Relaxed structures: Cu2ZnSiS4

In Cu2ZnSiS4, one Cu atom in 8 was replaced by Ca, Fe or Sn. All runs used one cell of 32 atoms, in which the atoms and the lattice relaxed.

Ca substituting for Cu in Cu2ZnSiS4 (Pmn21), 1 in 8, relaxed in r2SCAN:
32
Lattice="0.0056 -6.5058 -6.117 0.0106 6.4996 -6.1106 7.5331 -0.0002 -6.1231" pbc="T T T"
Cu 5.662 1.118 -15.301
Zn 7.488 -2.293 -15.148
S 5.534 -1.089 -14.558
S 7.534 2.052 -14.342
Cu 5.603 -1.117 -12.288
Si 7.519 -4.249 -12.184
Si 7.482 2.001 -12.182
Zn 3.9 2.366 -12.203
Ca 1.81 -0.98 -12.018
S 7.488 -2.202 -11.555
S 5.845 -5.425 -11.469
S 5.688 1.024 -11.471
S 7.299 3.982 -11.38
S 1.847 1.542 -11.337
S 3.964 -2.302 -11.234
Zn 7.494 -2.286 -9.188
Cu 5.65 1.107 -9.174
Si 3.798 4.357 -9.195
Si 3.831 -2.191 -9.093
Cu 1.93 1.135 -9.078
S 1.982 5.373 -8.588
S 1.998 -1.123 -8.518
S 3.788 -4.233 -8.42
S 5.59 -1.107 -8.418
S 3.814 2.317 -8.449
Cu 1.858 -1.119 -6.184
Cu 5.706 -1.09 -6.144
Zn 3.805 2.069 -6.1
S 1.773 1.064 -5.371
S 3.784 -1.981 -5.243
Cu 1.908 1.137 -3.07
S 0.014 2.042 -2.093

Ca substituting for Cu in Cu2ZnSiS4 (Pmn21), 1 in 8, relaxed in PBEsol:
32
Lattice="0.0091 -6.4487 -6.0849 0.0106 6.4412 -6.0771 7.4712 -0.0028 -6.0924" pbc="T T T"
Cu 5.619 1.103 -15.222
Zn 7.441 -2.277 -15.068
S 5.509 -1.068 -14.471
S 7.475 2.016 -14.284
Cu 5.545 -1.108 -12.223
Si 7.452 -4.212 -12.12
Si 7.425 1.974 -12.116
Zn 3.874 2.344 -12.149
Ca 1.793 -0.949 -11.996
S 7.422 -2.157 -11.499
S 5.777 -5.393 -11.4
S 5.629 1.001 -11.394
S 1.845 1.542 -11.252
S 7.244 3.96 -11.314
S 3.922 -2.272 -11.183
Zn 7.427 -2.28 -9.152
Si 3.777 4.309 -9.153
Cu 5.61 1.093 -9.125
Si 3.797 -2.17 -9.033
Cu 1.916 1.116 -9.026
S 1.955 5.328 -8.565
S 3.761 -4.227 -8.382
S 1.969 -1.099 -8.437
S 5.563 -1.083 -8.365
S 3.788 2.262 -8.404
Cu 1.845 -1.116 -6.14
Cu 5.675 -1.083 -6.114
Zn 3.765 2.061 -6.071
S 1.776 1.035 -5.325
S 3.763 -1.952 -5.243
Cu 1.893 1.121 -3.047
S 0.015 2.007 -2.099

Fe substituting for Cu in Cu2ZnSiS4 (Pmn21), 1 in 8, spin-polarized, relaxed in r2SCAN:
32
Lattice="0.0063 -6.4208 -6.1144 -0.0024 6.43 -6.124 7.3158 -0.0004 -6.1215" pbc="T T T"
Cu 5.477 1.111 -15.321
Zn 7.308 -2.237 -15.244
S 5.392 -1.056 -14.531
Cu 5.509 -1.097 -12.261
Si 7.314 -4.286 -12.194
Fe 1.804 -1.094 -12.198
Si 7.312 2.105 -12.199
Zn 3.662 2.25 -12.202
S 5.584 -5.348 -11.469
S 7.318 -2.267 -11.485
S 1.734 1.088 -11.47
S 5.576 1.065 -11.472
S 7.298 4.13 -11.475
S 3.676 -2.051 -11.288
Cu 1.844 1.103 -9.2
Cu 5.473 1.104 -9.2
Si 3.667 -2.121 -9.129
Si 3.652 4.31 -9.144
S 3.666 -4.139 -8.421
S 1.928 -1.065 -8.414
S 5.399 -1.062 -8.41
S 3.66 2.288 -8.437
S 1.927 5.369 -8.41
S 0.004 2.062 -8.225
Cu 1.821 -1.102 -6.142
Cu 5.514 -1.097 -6.137
Zn 3.656 2.237 -6.094
S 1.735 1.065 -5.354
S 3.666 -2.048 -5.168
Cu 1.848 1.103 -3.082
Zn 0.008 -2.231 -3.016
S 0 2.053 -2.103

Fe substituting for Cu in Cu2ZnSiS4 (Pmn21), 1 in 8, spin-polarized, relaxed in PBEsol:
32
Lattice="0.0065 -6.3556 -6.0682 -0.0032 6.3661 -6.0792 7.2705 -0.0003 -6.0756" pbc="T T T"
Cu 5.443 1.104 -15.206
Zn 7.265 -2.208 -15.133
S 5.371 -1.03 -14.413
Cu 5.47 -1.09 -12.166
Si 7.269 -4.246 -12.103
Fe 1.788 -1.086 -12.108
Zn 3.635 2.22 -12.113
S 5.533 -5.303 -11.374
S 7.272 -2.219 -11.396
S 1.732 1.038 -11.385
S 5.532 1.045 -11.377
S 3.629 -2 -11.237
Si 3.641 -2.096 -9.065
Cu 1.833 1.09 -9.141
Cu 5.44 1.096 -9.132
Si 3.627 4.267 -9.071
S 3.643 -4.122 -8.362
S 3.636 2.236 -8.377
S 1.904 -1.039 -8.336
S 5.376 -1.037 -8.338
S 1.904 5.331 -8.308
S 0.007 2.031 -8.188
Cu 1.812 -1.096 -6.09
Cu 5.487 -1.088 -6.088
Zn 3.627 2.22 -6.053
Si 0 2.087 -6.034
S 1.737 1.04 -5.3
S 0 4.127 -5.323
S 3.648 -2.019 -5.147
Cu 1.836 1.087 -3.053
Zn 0.013 -2.202 -2.989
S 0.001 2.022 -2.11

Sn substituting for Cu in Cu2ZnSiS4 (Pmn21), 1 in 8, relaxed in r2SCAN:
32
Lattice="0.0197 -6.6302 -6.279 -0.0142 6.5364 -6.1805 7.2708 -0.0654 -6.2349" pbc="T T T"
Cu 5.443 1.001 -15.554
S 5.358 -1.22 -14.828
S 7.263 1.963 -14.499
Sn 1.328 -0.851 -12.761
Cu 5.297 -1.253 -12.541
Si 7.261 -4.419 -12.398
Zn 3.733 2.269 -12.407
Si 7.233 1.902 -12.332
S 7.176 -2.368 -11.821
S 5.558 -5.523 -11.659
S 5.48 0.862 -11.646
S 3.553 -2.254 -11.44
S 1.754 1.48 -11.377
S 7.114 3.805 -11.418
Zn 7.179 -2.51 -9.465
Si 3.722 4.281 -9.433
Si 3.683 -2.303 -9.298
Cu 5.465 0.967 -9.334
Zn 0.036 -2.422 -9.14
Cu 1.878 1.042 -9.136
S 3.641 -4.339 -8.56
S 1.957 -1.19 -8.552
S 5.431 -1.227 -8.566
S 3.72 2.302 -8.555
Cu 1.871 -1.238 -6.251
Cu 5.832 -1.023 -6.316
Zn 3.63 2.285 -6.171
S 1.757 0.973 -5.473
S 3.831 -2.107 -5.401
Cu 1.856 1.094 -3.165
S 1.906 -1.227 -2.862
S 0.033 2.042 -2.038

Sn substituting for Cu in Cu2ZnSiS4 (Pmn21), 1 in 8, relaxed in PBEsol:
32
Lattice="0.0159 -6.5411 -6.243 0.0055 6.4504 -6.1469 7.2394 -0.0508 -6.2095" pbc="T T T"
Cu 5.441 1.003 -15.476
S 5.358 -1.178 -14.738
S 7.251 1.933 -14.445
Sn 1.317 -0.814 -12.727
Cu 5.261 -1.238 -12.477
Zn 3.736 2.226 -12.351
Si 7.237 -4.365 -12.342
Si 7.215 1.902 -12.272
S 7.14 -2.304 -11.77
S 5.523 -5.455 -11.59
S 5.471 0.847 -11.573
S 3.485 -2.158 -11.417
S 7.074 3.815 -11.357
S 1.785 1.454 -11.287
Zn 7.146 -2.474 -9.432
Si 3.738 4.217 -9.393
Si 3.686 -2.26 -9.253
Cu 5.473 0.965 -9.294
Zn 0.059 -2.374 -9.08
Cu 1.896 1.038 -9.072
S 3.63 -4.309 -8.519
S 1.959 -1.156 -8.476
S 5.442 -1.181 -8.5
S 3.736 2.239 -8.507
Cu 5.74 -1.019 -6.263
Cu 1.846 -1.215 -6.203
Zn 3.627 2.285 -6.144
S 3.799 -2.067 -5.403
S 1.777 0.965 -5.431
Cu 1.855 1.081 -3.146
S 1.895 -1.208 -2.874
S 0.05 1.997 -2.052
